Relaxed structures: SrB2MnO6

One point defect at a time was put into SrB2MnO6: B vacancy; O vacancy; Mn-on-Sr antisite. The perfect cell has 40 atoms. Its lattice was held, and the atoms relaxed.

A neutral B vacancy in SrB2MnO6 (R-3), 40-atom cell, spin-polarized, relaxed in r2SCAN (doubtful):
{"group": "R3", "cell": {"a": 9.583, "c": 16.351}, "sites": [["B", "3a", 0, 0, 0.2304], ["B", "9b", 0.164, 0.8304, 0.1049], ["B", "9b", 0.1653, 0.8318, 0.5622], ["Mn", "3a", 0, 0, 0.4998], ["Mn", "9b", 0.0022, 0.4995, 0.4999], ["O", "9b", 0.0103, 0.8054, 0.0994], ["O", "9b", 0.0153, 0.3072, 0.1002], ["O", "9b", 0.0405, 0.6754, 0.5671], ["O", "9b", 0.0438, 0.1774, 0.5683], ["O", "9b", 0.0566, 0.8781, 0.7616], ["O", "9b", 0.1378, 0.4586, 0.5674], ["O", "9b", 0.1552, 0.0273, 0.2347], ["O", "9b", 0.1776, 0.1411, 0.4335], ["Sr", "3a", 0, 0, 0.9991], ["Sr", "9b", 0.1684, 0.3409, 0.334]]}

A neutral B vacancy in SrB2MnO6 (R-3), 40-atom cell, spin-polarized, relaxed in PBEsol:
{"group": "R3", "cell": {"a": 9.564, "c": 16.255}, "sites": [["B", "3a", 0, 0, 0.2287], ["B", "9b", 0.0005, 0.5004, 0.7723], ["B", "9b", 0.0006, 0.4989, 0.2286], ["Mn", "3a", 0, 0, 0.4997], ["Mn", "9b", 0.0097, 0.506, 0.4973], ["O", "9b", 0.0122, 0.3081, 0.0995], ["O", "9b", 0.0128, 0.8101, 0.1011], ["O", "9b", 0.0396, 0.1764, 0.568], ["O", "9b", 0.043, 0.6778, 0.567], ["O", "9b", 0.0488, 0.87, 0.7651], ["O", "9b", 0.1347, 0.4588, 0.5682], ["O", "9b", 0.158, 0.0337, 0.234], ["O", "9b", 0.1778, 0.1403, 0.4336], ["Sr", "3a", 0, 0, 0.9997], ["Sr", "9b", 0.1667, 0.3344, 0.3321]]}

A neutral O vacancy in SrB2MnO6 (R-3), 40-atom cell, spin-polarized, relaxed in r2SCAN:
39
Lattice="-4.7916 -2.7664 5.4503 4.7916 -2.7664 5.4503 0 5.5328 5.4503" pbc="T T T"
O 0.952 -0.935 3.661
B -0.026 -0.003 3.734
O -1.333 -0.408 3.909
O 0.292 1.325 3.931
Sr 0.035 -2.548 5.444
Sr -2.264 1.336 5.421
Sr 2.301 1.33 5.462
Sr -4.577 -2.715 5.576
O 1.534 -0.637 6.626
O -0.151 1.508 6.942
O 1.41 3.309 6.859
B 2.416 -1.581 7.013
O -1.118 -1.002 7.048
O 1.932 -2.871 7.106
O 3.755 -1.312 7.129
O -3.427 -0.496 7.12
B 0.117 2.845 7.065
O -0.9 3.757 7.111
B -2.198 -0.531 7.675
Mn 0.255 0.037 8.105
Mn 4.622 -0.036 8.192
Mn -2.403 4.046 8.229
O -1.902 0.208 8.865
O -1.289 -2.888 9.21
B 0.069 -2.708 9.195
O 3.096 0.259 9.182
B -2.674 1.35 9.178
O 0.899 -3.808 9.316
O 0.583 -1.437 9.269
O -4.005 1.149 9.299
O 1.006 1.266 9.35
B 2.377 1.431 9.356
O -2.071 2.525 9.484
O 2.944 2.631 9.587
O -0.555 -1.326 12.5
O -0.78 1.052 12.476
B 0.014 -0.063 12.589
O 1.388 0.042 12.627
Mn -2.253 1.346 13.661

A neutral O vacancy in SrB2MnO6 (R-3), 40-atom cell, spin-polarized, relaxed in PBEsol:
39
Lattice="-4.7822 -2.761 5.4183 4.7822 -2.761 5.4183 0 5.522 5.4183" pbc="T T T"
O 0.948 -0.957 3.638
B -0.025 -0.009 3.707
O -1.339 -0.4 3.89
O 0.31 1.319 3.904
Sr 0.03 -2.546 5.416
Sr -2.264 1.328 5.389
Sr 2.293 1.326 5.434
Sr -4.563 -2.71 5.542
O 1.526 -0.634 6.577
O 1.419 3.297 6.814
O -0.159 1.502 6.892
B 2.407 -1.585 6.971
O -1.103 -0.995 7.001
B 0.12 2.841 7.027
O 1.918 -2.875 7.059
O 3.753 -1.319 7.087
O -3.42 -0.49 7.068
O -0.894 3.762 7.081
B -2.191 -0.53 7.635
Mn 0.26 0.042 8.048
Mn 4.613 -0.042 8.142
Mn -2.401 4.035 8.187
O -1.895 0.206 8.828
O -1.3 -2.871 9.147
B 0.064 -2.698 9.133
O 3.096 0.253 9.14
B -2.671 1.352 9.126
O 0.588 -1.425 9.206
O -4.008 1.154 9.242
O 0.892 -3.803 9.266
O 1.001 1.275 9.28
B 2.376 1.431 9.298
O -2.068 2.531 9.446
O 2.95 2.635 9.534
O -0.564 -1.329 12.427
O -0.778 1.057 12.411
B 0.012 -0.066 12.524
O 1.392 0.034 12.555
Mn -2.25 1.342 13.581

A neutral O vacancy in SrB2MnO6 (R-3), 40-atom cell, spin-polarized, relaxed in HSE06:
39
Lattice="-4.7766 -2.7578 5.4706 4.7766 -2.7578 5.4706 0 5.5155 5.4706" pbc="T T T"
O 0.949 -0.935 3.682
B -0.027 -0.005 3.742
O -1.333 -0.403 3.915
O 0.296 1.321 3.932
Sr -2.261 1.333 5.435
Sr 0.041 -2.549 5.469
Sr 2.29 1.327 5.484
Sr -4.59 -2.711 5.574
O 1.543 -0.63 6.659
O 1.401 3.313 6.891
B 2.415 -1.574 7.049
O -0.145 1.506 6.97
O 1.93 -2.859 7.142
O -1.113 -0.996 7.08
B 0.115 2.84 7.097
O -0.904 3.746 7.148
O 3.754 -1.309 7.162
O -3.416 -0.485 7.154
B -2.189 -0.521 7.704
Mn 0.252 0.035 8.133
Mn 4.613 -0.037 8.221
Mn -2.397 4.037 8.261
O -1.894 0.216 8.888
O -1.286 -2.885 9.247
B 0.068 -2.7 9.226
O 3.094 0.249 9.213
B -2.665 1.353 9.199
O 0.9 -3.797 9.344
O 0.578 -1.432 9.299
O -3.991 1.143 9.327
O 1.004 1.25 9.378
B 2.37 1.414 9.386
O -2.066 2.526 9.506
O 2.93 2.611 9.622
O -0.784 1.043 12.531
O -0.552 -1.327 12.555
B 0.013 -0.064 12.645
O 1.385 0.048 12.68
Mn -2.249 1.337 13.719

A neutral Mn-on-Sr antisite in SrB2MnO6 (R-3), 40-atom cell, spin-polarized, relaxed in r2SCAN:
{"group": "R-3", "cell": {"a": 9.583, "c": 16.351}, "sites": [["B", "6c", 0, 0, 0.2278], ["B", "18f", 0.0041, 0.5007, 0.7688], ["Mn", "3a", 0, 0, 0], ["Mn", "3b", 0, 0, 0.5], ["Mn", "9d", 0, 0.5, 0.5], ["O", "18f", 0.01, 0.3068, 0.102], ["O", "18f", 0.0108, 0.8115, 0.092], ["O", "18f", 0.03, 0.8743, 0.7666], ["O", "18f", 0.0427, 0.1812, 0.5676], ["Sr", "9e", 0, 0.5, 0]]}

A neutral Mn-on-Sr antisite in SrB2MnO6 (R-3), 40-atom cell, spin-polarized, relaxed in PBEsol:
{"group": "R-3", "cell": {"a": 9.564, "c": 16.255}, "sites": [["B", "6c", 0, 0, 0.2275], ["B", "18f", 0.0045, 0.5009, 0.7687], ["Mn", "3a", 0, 0, 0], ["Mn", "3b", 0, 0, 0.5], ["Mn", "9d", 0, 0.5, 0.5], ["O", "18f", 0.0094, 0.3074, 0.1019], ["O", "18f", 0.0103, 0.8127, 0.0915], ["O", "18f", 0.029, 0.8729, 0.7666], ["O", "18f", 0.0419, 0.181, 0.5676], ["Sr", "9e", 0, 0.5, 0]]}

A neutral Mn-on-Sr antisite in SrB2MnO6 (R-3), 40-atom cell, spin-polarized, relaxed in HSE06:
{"group": "R-3", "cell": {"a": 9.553, "c": 16.412}, "sites": [["B", "6c", 0, 0, 0.2274], ["B", "18f", 0.0036, 0.5007, 0.7696], ["Mn", "3a", 0, 0, 0], ["Mn", "3b", 0, 0, 0.5], ["Mn", "9d", 0, 0.5, 0.5], ["O", "18f", 0.0099, 0.3062, 0.1021], ["O", "18f", 0.0104, 0.8102, 0.0933], ["O", "18f", 0.0304, 0.8743, 0.7669], ["O", "18f", 0.0425, 0.1804, 0.5672], ["Sr", "9e", 0, 0.5, 0]]}
